Relaxed structures: ZrNi2P2

In ZrNi2P2, one Zr atom in 5 was replaced by Sc or Mo. All runs used one cell of 25 atoms, in which the atoms and the lattice relaxed.

ZrNi2P2 (I4/mmm), relaxed in N12 (VASP):
{"group": "I4/mmm", "cell": {"a": 3.624, "c": 9.499}, "sites": [["Ni", "4d", 0, 0.5, 0.25], ["P", "4e", 0, 0, 0.3839], ["Zr", "2a", 0, 0, 0]]}

Sc substituting for Zr in ZrNi2P2 (I4/mmm), 1 in 5, relaxed in r2SCAN (VASP):
{"group": "I4/m", "cell": {"a": 8.288, "c": 9.371}, "sites": [["Ni", "4d", 0, 0.5, 0.25], ["Ni", "16i", 0.1001, 0.2002, 0.2489], ["P", "4e", 0, 0, 0.3801], ["P", "16i", 0.1, 0.7, 0.1186], ["Sc", "2a", 0, 0, 0], ["Zr", "8h", 0.0986, 0.702, 0.5]]}

Sc substituting for Zr in ZrNi2P2 (I4/mmm), 1 in 5, relaxed in PBEsol (VASP):
{"group": "I4/m", "cell": {"a": 8.221, "c": 9.399}, "sites": [["Ni", "4d", 0, 0.5, 0.25], ["Ni", "16i", 0.1, 0.2001, 0.2491], ["P", "4e", 0, 0, 0.3809], ["P", "16i", 0.1, 0.7, 0.1181], ["Sc", "2a", 0, 0, 0], ["Zr", "8h", 0.0989, 0.7016, 0.5]]}

Sc substituting for Zr in ZrNi2P2 (I4/mmm), 1 in 5, relaxed in N12 (VASP):
{"group": "I4/m", "cell": {"a": 8.123, "c": 9.446}, "sites": [["Ni", "4d", 0, 0.5, 0.25], ["Ni", "16i", 0.0999, 0.1999, 0.2492], ["P", "4e", 0, 0, 0.383], ["P", "16i", 0.1001, 0.6999, 0.1162], ["Sc", "2a", 0, 0, 0], ["Zr", "8h", 0.0995, 0.7008, 0.5]]}

Mo substituting for Zr in ZrNi2P2 (I4/mmm), 1 in 5, relaxed in r2SCAN (VASP):
25
Lattice="5.5324 1.9391 -4.7787 5.5324 1.9391 4.7787 1.7363 -5.4941 -4.7787" pbc="T T T"
Ni 5.426 -3.616 -7.241
Ni 7.261 -1.694 -7.011
Mo 2.192 -5.039 -4.764
Zr 5.294 -1.884 -4.764
Zr 9.11 -1.704 -4.764
P 3.643 0.022 -3.662
P 11.063 0.149 -3.66
P 7.237 0.227 -3.663
P 3.593 -3.595 -3.524
Ni 7.261 -1.694 -2.518
Ni 9.13 0.156 -2.5
Ni 5.451 0.047 -2.358
Ni 5.426 -3.616 -2.288
Ni 3.597 -1.783 -2.251
Ni 7.331 1.953 -2.281
P 9.126 -1.656 -1.226
P 5.531 -1.79 -1.09
P 1.705 -1.712 -1.087
P 5.483 1.907 -1.094
P 9.175 1.961 -1.088
Zr 3.626 0.139 0.014
Zr 7.32 0.057 0.014
P 5.483 1.907 1.123
Ni 7.331 1.953 2.31
Ni 5.451 0.047 2.387

Mo substituting for Zr in ZrNi2P2 (I4/mmm), 1 in 5, relaxed in PBEsol (VASP):
25
Lattice="5.483 1.9106 -4.7831 5.483 1.9106 4.7831 1.7344 -5.4518 -4.7831" pbc="T T T"
Ni 5.391 -3.593 -7.242
Ni 7.209 -1.696 -7.04
Mo 2.144 -5.046 -4.769
Zr 5.278 -1.869 -4.769
Zr 9.026 -1.704 -4.769
P 3.616 0.017 -3.67
P 10.963 0.128 -3.666
P 7.183 0.203 -3.668
P 3.572 -3.578 -3.559
Ni 7.209 -1.696 -2.497
Ni 9.058 0.133 -2.479
Ni 5.409 0.042 -2.367
Ni 5.391 -3.593 -2.296
Ni 3.575 -1.778 -2.276
Ni 7.271 1.928 -2.295
P 9.055 -1.667 -1.195
P 5.48 -1.783 -1.088
P 1.7 -1.708 -1.087
P 5.437 1.882 -1.094
P 9.099 1.927 -1.084
Zr 3.607 0.111 0.014
Zr 7.249 0.053 0.014
P 5.437 1.882 1.123
Ni 7.271 1.928 2.323
Ni 5.409 0.042 2.396

Mo substituting for Zr in ZrNi2P2 (I4/mmm), 1 in 5, relaxed in N12 (VASP):
25
Lattice="5.4031 1.8494 -4.7978 5.4031 1.8494 4.7978 1.7496 -5.3936 -4.7978" pbc="T T T"
Ni 5.349 -3.576 -7.245
Ni 7.136 -1.725 -7.099
Mo 2.043 -5.085 -4.783
Zr 5.266 -1.85 -4.783
Zr 8.932 -1.727 -4.783
P 3.574 0.007 -3.7
P 7.118 0.128 -3.693
P 10.806 0.066 -3.689
P 3.543 -3.571 -3.622
Ni 7.136 -1.725 -2.468
Ni 5.352 0.027 -2.396
Ni 8.954 0.072 -2.44
Ni 5.349 -3.576 -2.322
Ni 3.551 -1.777 -2.329
Ni 7.177 1.859 -2.324
P 5.403 -1.783 -1.08
P 1.714 -1.722 -1.076
P 8.946 -1.722 -1.148
P 5.368 1.829 -1.083
P 8.977 1.857 -1.069
Zr 7.153 0.011 0.014
Zr 3.565 0.062 0.014
P 5.368 1.829 1.111
Ni 5.352 0.027 2.425
Ni 7.177 1.859 2.353
